Relaxed structures: In2Ga2P3Sb

Biaxial strain was applied to In2Ga2P3Sb in the (010) plane. Positive strain is tensile. Indices refer to the conventional cell of the ordered crystal (Amm2). The atoms and the rest of the lattice relaxed, so that the only stress is the imposed one.

In2Ga2P3Sb (Amm2), +1% biaxial strain in the (010) plane, relaxed in PBEsol (VASP):
{"group": "Amm2", "cell": {"a": 4.126, "b": 8.209, "c": 11.837}, "sites": [["Ga", "4e", 0.5, 0.2362, 0.2439], ["In", "2a", 0, 0, 0.0152], ["In", "2a", 0, 0, 0.4976], ["P", "2b", 0.5, 0, 0.3636], ["P", "4d", 0, 0.2479, 0.6352], ["Sb", "2b", 0.5, 0, 0.8654]]}

In2Ga2P3Sb (Amm2), +2% biaxial strain in the (010) plane, relaxed in PBEsol (VASP):
{"group": "Amm2", "cell": {"a": 4.167, "b": 8.162, "c": 11.954}, "sites": [["Ga", "4e", 0.5, 0.2365, 0.2435], ["In", "2a", 0, 0, 0.0147], ["In", "2a", 0, 0, 0.4968], ["P", "2b", 0.5, 0, 0.3638], ["P", "4d", 0, 0.2476, 0.6356], ["Sb", "2b", 0.5, 0, 0.8666]]}

In2Ga2P3Sb (Amm2), +3% biaxial strain in the (010) plane, relaxed in PBEsol (VASP):
{"group": "Amm2", "cell": {"a": 4.208, "b": 8.119, "c": 12.071}, "sites": [["Ga", "4e", 0.5, 0.2368, 0.2432], ["In", "2a", 0, 0, 0.0141], ["In", "2a", 0, 0, 0.4962], ["P", "2b", 0.5, 0, 0.364], ["P", "4d", 0, 0.2475, 0.6358], ["Sb", "2b", 0.5, 0, 0.8676]]}

In2Ga2P3Sb (Amm2), +3% biaxial strain in the (010) plane, other dimensions held, relaxed in PBEsol (VASP):
{"group": "Amm2", "cell": {"a": 4.208, "b": 8.26, "c": 12.071}, "sites": [["Ga", "4e", 0.5, 0.2365, 0.2438], ["In", "2a", 0, 0, 0.0143], ["In", "2a", 0, 0, 0.4972], ["P", "2b", 0.5, 0, 0.3638], ["P", "4d", 0, 0.2486, 0.6352], ["Sb", "2b", 0.5, 0, 0.8666]]}
